Monoclinic Li2SrCaMg2Si2N6 from first principles

Li2SrCaMg2Si2N6 was built from LiCaMgSiN3 (C2/m) by replacing 50% of the Ca by Sr in an ordered pattern.

We optimised the atoms and lattice with plane-wave PBEsol in VASP, keeping the symmetry. For comparison we relaxed it with the hybrid HSE06 (VASP) and the machine-learned potential PET-MAD-S 1.6.

Computing times, on virtual CPUs of a shared Intel Xeon server
Method | k-points | One run
PBEsol (VASP) | 6×6×5 | 5 min on 1 CPU
r2SCAN (VASP) | 6×6×5 | 2.7 min on 6 CPUs
r2SCAN-L (VASP) | 6×6×5 | 4.3 min on 4 CPUs
DD-r2SCANH (VASP) | 3×3×3 | 5 min on 8 CPUs
HSE06 (VASP) | 3×3×3 | 3.4 min on 16 CPUs
PET-MAD-S 1.6 | n/a | under 1 s on 1 CPU
One run is the wall time to compute the 14-atom cell from scratch, at fixed geometry with those k-points, plus any analysis of its bands, orbitals and charges, which differs between methods. One run of DD-r2SCANH (VASP) leaves out the run for its permittivity. Semilocal runs correct the energies, forces and stresses of HSE06 (VASP) for a coarse k-mesh, and a single run's time leaves them out.

The HSE06 k-mesh is coarse, which can put its gap about 0.05 eV off.

data_Li2SrCaMg2Si2N6
_symmetry_space_group_name_H-M 'C2'
_symmetry_Int_Tables_number 5
_cell_length_a 5.626
_cell_length_b 9.89
_cell_length_c 6.053
_cell_angle_alpha 90
_cell_angle_beta 97.37
_cell_angle_gamma 90
loop_
_atom_site_label
_atom_site_fract_x
_atom_site_fract_y
_atom_site_fract_z
Li1 0.3125 0.4981 0.5881
N1 0.3102 0.9929 0.1071
N2 0.2471 0.356 0.3164
N3 0.2613 0.1444 0.6861
Mg1 0 0.2634 0.5
Mg2 0 0.7366 0.5
Si1 0.1285 0.499 0.1804
Sr1 0 0.1923 0
Ca1 0 0.8271 0

Property | Method and value
Band gap (eV) | PBEsol gives 2.96, HSE06 gives 4.23
Formation energy (eV/atom) | PBEsol gives −1.121, HSE06 gives −1.081, PET-MAD-S 1.6 gives −1.202
Volume per atom (Å³) | PBEsol gives 11.93, HSE06 gives 11.95, PET-MAD-S 1.6 gives 11.98
Mean static permittivity | PBEsol gives 14.1
Bulk modulus (GPa) | PBEsol gives 105, PET-MAD-S 1.6 gives 106

In PBEsol the gap is indirect; the valence edge is mainly N p.

At 0 K, PBEsol finds no imaginary vibration at the zone centre.